Relaxed structures: Ga4NPAs2

In Ga4NPAs2, one As atom in 8 was replaced by Si, Ge or Se. All runs used one cell of 32 atoms, in which the atoms and the lattice relaxed.

Ga4NPAs2 (P-4m2), relaxed in SOGGA (VASP):
{"group": "P-4m2", "cell": {"a": 3.763, "c": 10.479}, "sites": [["As", "2f", 0.5, 0.5, 0.2713], ["Ga", "2g", 0, 0.5, 0.1312], ["Ga", "2g", 0, 0.5, 0.5877], ["N", "1d", 0, 0, 0.5], ["P", "1a", 0, 0, 0]]}

Ga4NPAs2 (P-4m2), relaxed in r2SCAN+D3(BJ) (our DFT code):
{"group": "P-4m2", "cell": {"a": 3.763, "c": 10.485}, "sites": [["As", "2f", 0.5, 0.5, 0.271], ["Ga", "2g", 0, 0.5, 0.1314], ["Ga", "2g", 0, 0.5, 0.589], ["N", "1d", 0, 0, 0.5], ["P", "1a", 0, 0, 0]]}

Ga4NPAs2 (P-4m2), relaxed in LDA (CP2K):
{"group": "P-4m2", "cell": {"a": 3.749, "c": 10.474}, "sites": [["As", "2f", 0.5, 0.5, 0.2706], ["Ga", "2g", 0, 0.5, 0.131], ["Ga", "2g", 0, 0.5, 0.5892], ["N", "1d", 0, 0, 0.5], ["P", "1a", 0, 0, 0]]}

Si substituting for As in Ga4NPAs2 (P-4m2), 1 in 8, relaxed in r2SCAN (our DFT code):
32
Lattice="0 7.4799 0 -7.5392 0 0 3.7696 3.74 10.6517" pbc="T T T"
Ga -3.8 1.87 1.399
Ga 0.031 1.87 1.399
Ga -3.761 5.61 1.393
Ga -0.009 5.61 1.393
Si -5.654 1.87 2.844
As -1.885 1.87 2.873
As -5.654 5.61 2.865
As -1.885 5.61 2.879
Ga -5.654 3.689 4.395
Ga -1.885 3.739 4.371
Ga -5.654 7.531 4.395
Ga -1.885 7.481 4.371
N -3.756 3.749 5.336
N -0.014 3.749 5.336
N -3.756 7.471 5.336
N -0.014 7.471 5.336
Ga -3.76 5.61 6.287
Ga -0.009 5.61 6.287
Ga -3.76 9.35 6.283
Ga -0.01 9.35 6.283
As 1.885 9.35 7.749
As -1.885 5.61 7.788
As 1.885 5.61 7.762
As -1.885 9.35 7.778
Ga 1.885 3.735 9.24
Ga 1.885 7.485 9.24
Ga -1.885 3.737 9.271
Ga -1.885 7.483 9.271
P 0.013 3.742 10.643
P 3.757 3.742 10.643
P 0.013 7.478 10.643
P 3.757 7.478 10.643

Si substituting for As in Ga4NPAs2 (P-4m2), 1 in 8, relaxed in PBEsol (our DFT code):
32
Lattice="0 7.4647 0 -7.5188 0 0 3.7594 3.7323 10.6548" pbc="T T T"
Ga -3.79 1.866 1.393
Ga 0.03 1.866 1.393
Ga -3.75 5.598 1.395
Ga -0.009 5.598 1.395
Si -5.639 1.866 2.847
As -1.88 1.866 2.874
As -5.639 5.599 2.868
As -1.88 5.598 2.883
Ga -5.639 3.682 4.406
Ga -1.88 3.731 4.38
Ga -5.639 7.515 4.406
Ga -1.88 7.466 4.38
N -3.745 3.741 5.337
N -0.014 3.741 5.337
N -3.745 7.456 5.337
N -0.014 7.456 5.337
Ga -3.749 5.599 6.28
Ga -0.01 5.599 6.28
Ga -3.749 9.331 6.275
Ga -0.01 9.331 6.275
As 1.88 9.331 7.749
As -1.88 5.598 7.792
As 1.88 5.599 7.763
As -1.88 9.331 7.779
Ga 1.88 3.726 9.242
Ga 1.88 7.471 9.242
Ga -1.88 3.728 9.275
Ga -1.88 7.469 9.275
P 0.013 3.734 10.647
P 3.746 3.734 10.647
P 0.013 7.463 10.647
P 3.746 7.463 10.647

Si substituting for As in Ga4NPAs2 (P-4m2), 1 in 8, relaxed in SOGGA (VASP):
32
Lattice="0 7.4421 0 -7.4959 0 0 3.748 3.7211 10.6124" pbc="T T T"
Ga -3.779 1.861 1.386
Ga 0.031 1.861 1.386
Ga -3.739 5.582 1.39
Ga -0.009 5.582 1.39
Si -5.622 1.861 2.84
As -1.874 1.861 2.865
As -5.622 5.582 2.861
As -1.874 5.582 2.874
Ga -5.622 3.67 4.396
Ga -1.874 3.72 4.37
Ga -1.874 7.443 4.37
Ga -5.622 7.493 4.396
N -3.734 3.73 5.315
N -0.014 3.73 5.315
N -3.734 7.433 5.315
N -0.014 7.433 5.315
Ga -3.737 5.582 6.248
Ga -0.011 5.582 6.248
Ga -3.738 9.303 6.242
Ga -0.01 9.303 6.242
As 1.874 5.582 7.73
As -1.874 9.303 7.745
As 1.874 9.303 7.714
As -1.874 5.582 7.759
Ga -1.874 3.717 9.24
Ga 1.874 3.715 9.205
Ga -1.874 7.447 9.24
Ga 1.874 7.449 9.205
P 0.014 3.722 10.605
P 3.734 3.722 10.605
P 0.014 7.441 10.605
P 3.734 7.441 10.605

Si substituting for As in Ga4NPAs2 (P-4m2), 1 in 8, relaxed in r2SCAN+D3(BJ) (our DFT code):
32
Lattice="0 7.4464 0 -7.5072 0 0 3.7536 3.7232 10.6021" pbc="T T T"
Ga -3.784 1.862 1.393
Ga 0.03 1.862 1.393
Ga -3.745 5.585 1.388
Ga -0.009 5.585 1.388
Si -5.63 1.862 2.831
As -1.877 1.862 2.859
As -5.63 5.585 2.854
As -1.877 5.585 2.867
Ga -5.63 3.672 4.377
Ga -1.877 3.722 4.354
Ga -1.877 7.448 4.354
Ga -5.63 7.498 4.377
N -3.74 3.732 5.31
N -0.014 3.732 5.31
N -3.74 7.438 5.31
N -0.014 7.438 5.31
Ga -3.744 5.585 6.254
Ga -0.01 5.585 6.254
Ga -3.744 9.308 6.25
Ga -0.01 9.308 6.25
As 1.877 5.585 7.724
As -1.877 9.308 7.741
As 1.877 9.308 7.711
As -1.877 5.585 7.751
Ga -1.877 3.72 9.228
Ga 1.877 3.718 9.197
Ga -1.877 7.449 9.228
Ga 1.877 7.452 9.197
P 0.013 3.726 10.594
P 3.741 3.726 10.594
P 0.013 7.444 10.594
P 3.741 7.444 10.594

Si substituting for As in Ga4NPAs2 (P-4m2), 1 in 8, relaxed in HSE06 (our DFT code):
32
Lattice="0 7.4761 0 -7.5454 0 0 3.7727 3.7381 10.7041" pbc="T T T"
Ga -3.793 1.869 1.398
Ga 0.02 1.869 1.398
Ga -3.761 5.607 1.399
Ga -0.012 5.607 1.399
Si -5.659 1.869 2.839
As -1.886 1.869 2.886
As -5.659 5.607 2.886
As -1.886 5.607 2.897
Ga -5.659 3.683 4.441
Ga -1.886 3.736 4.398
Ga -5.659 7.531 4.441
Ga -1.886 7.479 4.398
N -3.761 3.745 5.365
N -0.012 3.745 5.365
N -3.761 7.469 5.365
N -0.012 7.469 5.365
Ga -3.764 5.607 6.316
Ga -0.009 5.607 6.316
Ga -3.76 9.345 6.312
Ga -0.012 9.345 6.312
As -1.886 5.607 7.824
As 1.886 5.607 7.8
As -1.886 9.345 7.813
As 1.886 9.345 7.779
Ga -1.886 3.735 9.313
Ga 1.886 3.73 9.283
Ga -1.886 7.479 9.313
Ga 1.886 7.484 9.283
P 0.013 3.738 10.693
P 3.76 3.738 10.693
P 0.013 7.476 10.693
P 3.76 7.476 10.693

Si substituting for As in Ga4NPAs2 (P-4m2), 1 in 8, relaxed in LDA (CP2K):
32
Lattice="0 7.4182 0 -7.47 0 0 3.735 3.7091 10.5936" pbc="T T T"
Ga -3.769 1.855 1.387
Ga 0.034 1.855 1.387
Ga -3.727 5.564 1.386
Ga -0.008 5.564 1.386
Si -5.603 1.855 2.828
As -5.603 5.564 2.849
As -1.868 1.855 2.853
As -1.868 5.564 2.863
Ga -1.867 3.707 4.347
Ga -1.867 7.42 4.347
Ga -5.602 3.656 4.368
Ga -5.602 7.471 4.368
N -3.722 3.717 5.305
N -0.013 3.717 5.305
N -3.722 7.411 5.305
N -0.013 7.411 5.305
Ga -3.726 5.564 6.249
Ga -0.009 5.564 6.249
Ga -3.726 9.273 6.247
Ga -0.009 9.273 6.247
As -1.868 5.564 7.749
As 1.867 5.564 7.723
As -1.868 9.273 7.739
As 1.868 9.273 7.711
Ga -1.868 3.706 9.224
Ga 1.868 3.704 9.193
Ga -1.868 7.422 9.224
Ga 1.868 7.423 9.193
P 0.013 3.712 10.588
P 3.722 3.712 10.588
P 0.013 7.416 10.588
P 3.722 7.416 10.588

Ge substituting for As in Ga4NPAs2 (P-4m2), 1 in 8, relaxed in r2SCAN (our DFT code):
32
Lattice="0 7.4865 0 -7.5447 0 0 3.7724 3.7432 10.6678" pbc="T T T"
Ga -3.778 1.872 1.378
Ga 0.006 1.872 1.378
Ga -3.761 5.615 1.396
Ga -0.011 5.615 1.396
Ge -5.659 1.872 2.844
As -1.886 1.872 2.882
As -5.659 5.615 2.868
As -1.886 5.615 2.883
Ga -5.659 3.71 4.42
Ga -1.886 3.746 4.379
Ga -5.659 7.52 4.42
Ga -1.886 7.483 4.379
N -3.755 3.756 5.349
N -0.018 3.756 5.349
N -3.755 7.473 5.349
N -0.018 7.473 5.349
Ga -3.758 5.615 6.306
Ga -0.015 5.615 6.306
Ga -3.76 9.358 6.293
Ga -0.012 9.358 6.293
As -1.886 5.615 7.81
As 1.886 5.615 7.774
As -1.886 9.358 7.79
As 1.886 9.358 7.751
Ga 1.886 3.733 9.246
Ga 1.886 7.497 9.246
Ga -1.886 3.739 9.285
Ga -1.886 7.491 9.285
P 0.016 3.739 10.653
P 3.756 3.739 10.653
P 0.016 7.491 10.653
P 3.756 7.491 10.653

Ge substituting for As in Ga4NPAs2 (P-4m2), 1 in 8, relaxed in PBEsol (our DFT code):
32
Lattice="0 7.472 0 -7.5242 0 0 3.7621 3.736 10.6704" pbc="T T T"
Ga -3.765 1.868 1.371
Ga 0.003 1.868 1.371
Ga -3.751 5.604 1.398
Ga -0.012 5.604 1.398
Ge -5.643 1.868 2.848
As -1.881 1.868 2.885
As -5.643 5.604 2.871
As -1.881 5.604 2.886
Ga -5.643 3.705 4.432
Ga -1.881 3.74 4.388
Ga -5.643 7.503 4.432
Ga -1.881 7.468 4.388
N -3.743 3.75 5.351
N -0.019 3.75 5.351
N -3.743 7.458 5.351
N -0.019 7.458 5.351
Ga -3.745 5.604 6.301
Ga -0.017 5.604 6.301
Ga -3.748 9.34 6.284
Ga -0.014 9.34 6.284
As 1.881 9.34 7.747
As -1.881 5.604 7.815
As 1.881 5.604 7.775
As -1.881 9.34 7.792
Ga 1.881 3.724 9.246
Ga 1.881 7.484 9.246
Ga -1.881 3.73 9.29
Ga -1.881 7.478 9.29
P 0.018 7.478 10.656
P 3.744 7.478 10.656
P 0.018 11.202 10.656
P 3.744 11.202 10.656

Ge substituting for As in Ga4NPAs2 (P-4m2), 1 in 8, relaxed in SOGGA (VASP):
32
Lattice="0 7.451 0 -7.4995 0 0 3.7497 3.7255 10.6295" pbc="T T T"
Ga -3.754 1.863 1.362
Ga 0.004 1.863 1.362
Ga -3.739 5.588 1.394
Ga -0.011 5.588 1.394
Ge -5.625 1.863 2.842
As -1.875 1.863 2.877
As -5.625 5.588 2.865
As -1.875 5.588 2.878
Ga -5.625 3.693 4.422
Ga -1.875 3.73 4.379
Ga -1.875 7.446 4.379
Ga -5.625 7.483 4.422
N -3.731 3.739 5.33
N -0.019 3.739 5.33
N -3.731 7.437 5.33
N -0.019 7.437 5.33
Ga -3.733 5.588 6.27
Ga -0.016 5.588 6.27
Ga -3.736 9.314 6.252
Ga -0.014 9.314 6.252
As 1.875 5.588 7.743
As 1.875 9.314 7.714
As -1.875 5.588 7.783
As -1.875 9.314 7.758
Ga 1.875 3.713 9.21
Ga 1.875 7.464 9.21
Ga -1.875 3.719 9.255
Ga -1.875 7.458 9.255
P 0.017 7.458 10.616
P 3.732 7.458 10.616
P 0.017 11.169 10.616
P 3.732 11.169 10.616

Ge substituting for As in Ga4NPAs2 (P-4m2), 1 in 8, relaxed in r2SCAN+D3(BJ) (our DFT code):
32
Lattice="0 7.4548 0 -7.511 0 0 3.7555 3.7274 10.6161" pbc="T T T"
Ga -3.762 1.864 1.371
Ga 0.006 1.864 1.371
Ga -3.745 5.591 1.391
Ga -0.01 5.591 1.391
Ge -5.633 1.864 2.833
As -1.878 1.864 2.869
As -5.633 5.591 2.857
As -1.878 5.591 2.87
Ga -5.633 3.694 4.401
Ga -1.878 3.731 4.361
Ga -5.633 7.488 4.401
Ga -1.878 7.452 4.361
N -3.738 3.74 5.323
N -0.017 3.74 5.323
N -3.738 7.442 5.323
N -0.017 7.442 5.323
Ga -3.741 5.591 6.273
Ga -0.015 5.591 6.273
Ga -3.743 9.318 6.258
Ga -0.012 9.318 6.258
As 1.878 5.591 7.735
As 1.878 9.318 7.712
As -1.878 5.591 7.771
As -1.878 9.318 7.751
Ga -1.878 3.722 9.24
Ga 1.878 3.717 9.201
Ga -1.878 7.46 9.24
Ga 1.878 7.465 9.201
P 0.016 3.723 10.602
P 3.739 3.723 10.602
P 0.016 7.459 10.602
P 3.739 7.459 10.602

Ge substituting for As in Ga4NPAs2 (P-4m2), 1 in 8, relaxed in HSE06 (our DFT code):
32
Lattice="0 7.4891 0 -7.556 0 0 3.778 3.7446 10.6993" pbc="T T T"
Ga -3.774 1.872 1.38
Ga -0.004 1.872 1.38
Ga -3.766 5.617 1.4
Ga -0.012 5.617 1.4
Ge -5.667 1.872 2.837
As -1.889 1.872 2.891
As -5.667 5.617 2.887
As -1.889 5.617 2.895
Ga -1.889 3.747 4.397
Ga -1.889 7.487 4.397
Ga -5.667 3.707 4.45
Ga -5.667 7.527 4.45
N -3.761 3.757 5.367
N -0.017 3.757 5.367
N -3.761 7.477 5.367
N -0.017 7.477 5.367
Ga -3.763 5.617 6.323
Ga -0.015 5.617 6.323
Ga -3.763 9.361 6.307
Ga -0.015 9.361 6.307
As -1.889 5.617 7.831
As 1.889 5.617 7.795
As -1.889 9.361 7.81
As 1.889 9.361 7.763
Ga -1.889 3.739 9.311
Ga 1.889 3.731 9.271
Ga -1.889 7.494 9.311
Ga 1.889 7.503 9.271
P 0.017 3.738 10.683
P 3.761 3.738 10.683
P 0.017 7.496 10.683
P 3.761 7.496 10.683

Ge substituting for As in Ga4NPAs2 (P-4m2), 1 in 8, relaxed in LDA (CP2K):
32
Lattice="0 7.4246 0 -7.4736 0 0 3.7368 3.7123 10.6089" pbc="T T T"
Ga -3.748 1.856 1.367
Ga 0.011 1.856 1.367
Ga -3.727 5.568 1.389
Ga -0.01 5.568 1.389
Ge -5.605 1.856 2.828
As -1.868 1.856 2.863
As -5.605 5.568 2.852
As -1.868 5.568 2.867
Ga -5.605 3.676 4.392
Ga -1.868 3.715 4.355
Ga -1.868 7.422 4.355
Ga -5.605 7.461 4.392
N -3.72 3.724 5.318
N -0.016 3.724 5.318
N -3.72 7.413 5.318
N -0.016 7.413 5.318
Ga -3.723 5.568 6.268
Ga -0.014 5.568 6.268
Ga -3.725 9.281 6.256
Ga -0.012 9.281 6.256
As 1.868 5.568 7.735
As 1.868 9.281 7.711
As -1.868 5.568 7.77
As -1.868 9.281 7.75
Ga -1.868 3.707 9.238
Ga 1.868 3.702 9.198
Ga -1.868 7.43 9.238
Ga 1.868 7.435 9.198
P 0.016 3.708 10.597
P 3.721 3.708 10.597
P 0.016 7.429 10.597
P 3.721 7.429 10.597

Se substituting for As in Ga4NPAs2 (P-4m2), 1 in 8, relaxed in r2SCAN (our DFT code):
32
Lattice="0 7.581 0 -7.5614 0 0 3.7807 3.7905 10.591" pbc="T T T"
Ga -3.715 1.895 1.326
Ga -0.066 1.895 1.326
Ga -3.772 5.686 1.406
Ga -0.009 5.686 1.406
Se -5.671 1.895 2.846
As -1.89 1.895 2.886
As -5.671 5.686 2.866
As -1.89 5.686 2.885
Ga -5.671 3.846 4.437
Ga -1.89 3.795 4.375
Ga -5.671 7.525 4.437
Ga -1.89 7.577 4.375
N -3.801 3.771 5.293
N 0.02 3.771 5.293
N -3.801 7.6 5.293
N 0.02 7.6 5.293
Ga -3.788 5.686 6.231
Ga 0.007 5.686 6.231
Ga -3.791 9.476 6.237
Ga 0.01 9.476 6.237
As -1.89 5.686 7.704
As 1.89 5.686 7.731
As -1.89 9.476 7.708
As 1.89 9.476 7.738
Ga -1.89 3.788 9.172
Ga 1.89 3.79 9.197
Ga -1.89 7.583 9.172
Ga 1.89 7.582 9.197
P -3.77 7.596 10.585
P -0.01 7.596 10.585
P -3.77 11.356 10.585
P -0.01 11.356 10.585

Se substituting for As in Ga4NPAs2 (P-4m2), 1 in 8, relaxed in PBEsol (our DFT code):
32
Lattice="0 7.57 0 -7.5505 0 0 3.7752 3.785 10.5642" pbc="T T T"
Ga -3.71 1.893 1.325
Ga -0.065 1.893 1.325
Ga -3.765 5.678 1.4
Ga -0.01 5.678 1.4
Se -5.663 1.893 2.843
As -1.888 1.893 2.886
As -5.663 5.678 2.859
As -1.888 5.678 2.882
Ga -5.663 3.84 4.429
Ga -1.888 3.79 4.374
Ga -5.663 7.515 4.429
Ga -1.888 7.565 4.374
N -3.794 3.766 5.281
N 0.018 3.766 5.281
N -3.794 7.589 5.281
N 0.018 7.589 5.281
Ga -3.783 5.678 6.204
Ga 0.008 5.678 6.204
Ga -3.784 9.463 6.214
Ga 0.009 9.463 6.214
As -1.888 5.678 7.679
As 1.888 5.678 7.708
As -1.888 9.463 7.686
As 1.888 9.463 7.715
Ga -1.888 3.784 9.15
Ga -1.888 7.571 9.15
Ga 1.888 3.786 9.175
Ga 1.888 7.569 9.175
P -3.764 7.586 10.558
P -0.011 7.586 10.558
P -3.764 11.339 10.558
P -0.011 11.339 10.558

Se substituting for As in Ga4NPAs2 (P-4m2), 1 in 8, relaxed in SOGGA (VASP):
32
Lattice="0 7.5482 0 -7.5307 0 0 3.7654 3.7741 10.5133" pbc="T T T"
Ga -3.701 1.887 1.318
Ga -0.065 1.887 1.318
Ga -3.755 5.661 1.393
Ga -0.01 5.661 1.393
Se -5.648 1.887 2.833
As -5.648 5.661 2.849
As -1.883 1.887 2.877
As -1.883 5.661 2.873
Ga -5.648 3.827 4.416
Ga -1.883 3.778 4.362
Ga -5.648 7.495 4.416
Ga -1.883 7.544 4.362
N -3.783 3.754 5.255
N 0.018 3.754 5.255
N -3.783 7.568 5.255
N 0.018 7.568 5.255
Ga -3.773 5.661 6.164
Ga 0.008 5.661 6.164
Ga -3.774 9.435 6.177
Ga 0.009 9.435 6.177
As -1.883 5.661 7.636
As -1.883 9.435 7.646
As 1.883 5.661 7.665
As 1.883 9.435 7.675
Ga -1.883 3.774 9.106
Ga 1.883 3.776 9.133
Ga -1.883 7.549 9.106
Ga 1.883 7.546 9.133
P -3.754 7.564 10.507
P -0.011 7.564 10.507
P -3.754 11.307 10.507
P -0.011 11.307 10.507

Se substituting for As in Ga4NPAs2 (P-4m2), 1 in 8, relaxed in r2SCAN+D3(BJ) (our DFT code):
32
Lattice="0 7.546 0 -7.5311 0 0 3.7655 3.773 10.5386" pbc="T T T"
Ga -3.7 1.886 1.321
Ga -0.065 1.886 1.321
Ga -3.756 5.659 1.399
Ga -0.009 5.659 1.399
Se -5.648 1.886 2.833
As -1.883 1.886 2.874
As -5.648 5.659 2.852
As -1.883 5.659 2.873
Ga -5.648 3.827 4.417
Ga -1.883 3.777 4.358
Ga -5.648 7.491 4.417
Ga -1.883 7.542 4.358
N -3.784 3.754 5.267
N 0.019 3.754 5.267
N -3.784 7.565 5.267
N 0.019 7.565 5.267
Ga -3.772 5.659 6.196
Ga 0.007 5.659 6.196
Ga -3.775 9.432 6.204
Ga 0.009 9.432 6.204
As -1.883 5.659 7.663
As 1.883 5.659 7.69
As -1.883 9.432 7.669
As 1.883 9.432 7.698
Ga -1.883 3.771 9.127
Ga -1.883 7.548 9.127
Ga 1.883 3.773 9.151
Ga 1.883 7.546 9.151
P -3.755 7.561 10.532
P -0.011 7.561 10.532
P -3.755 11.304 10.532
P -0.011 11.304 10.532

Se substituting for As in Ga4NPAs2 (P-4m2), 1 in 8, relaxed in LDA (CP2K):
32
Lattice="0 7.523 0 -7.5061 0 0 3.753 3.7615 10.5036" pbc="T T T"
Ga -3.69 1.881 1.318
Ga -0.063 1.881 1.318
Ga -3.743 5.642 1.39
Ga -0.01 5.642 1.39
Se -5.63 1.881 2.824
As -5.63 5.642 2.838
As -1.877 1.881 2.866
As -1.877 5.642 2.861
Ga -1.877 3.766 4.341
Ga -1.877 7.518 4.341
Ga -5.63 3.814 4.396
Ga -5.63 7.47 4.396
N -3.769 3.743 5.25
N 0.016 3.743 5.25
N -3.769 7.542 5.25
N 0.016 7.542 5.25
Ga -3.76 5.642 6.176
Ga 0.007 5.642 6.176
Ga -3.761 9.404 6.187
Ga 0.008 9.404 6.187
As -1.877 5.642 7.639
As -1.877 9.404 7.648
As 1.877 5.642 7.665
As 1.877 9.404 7.674
Ga -1.877 3.761 9.1
Ga 1.877 3.763 9.123
Ga -1.877 7.523 9.1
Ga 1.877 7.521 9.123
P -3.742 7.538 10.497
P -0.011 7.538 10.497
P -3.742 11.27 10.497
P -0.011 11.27 10.497
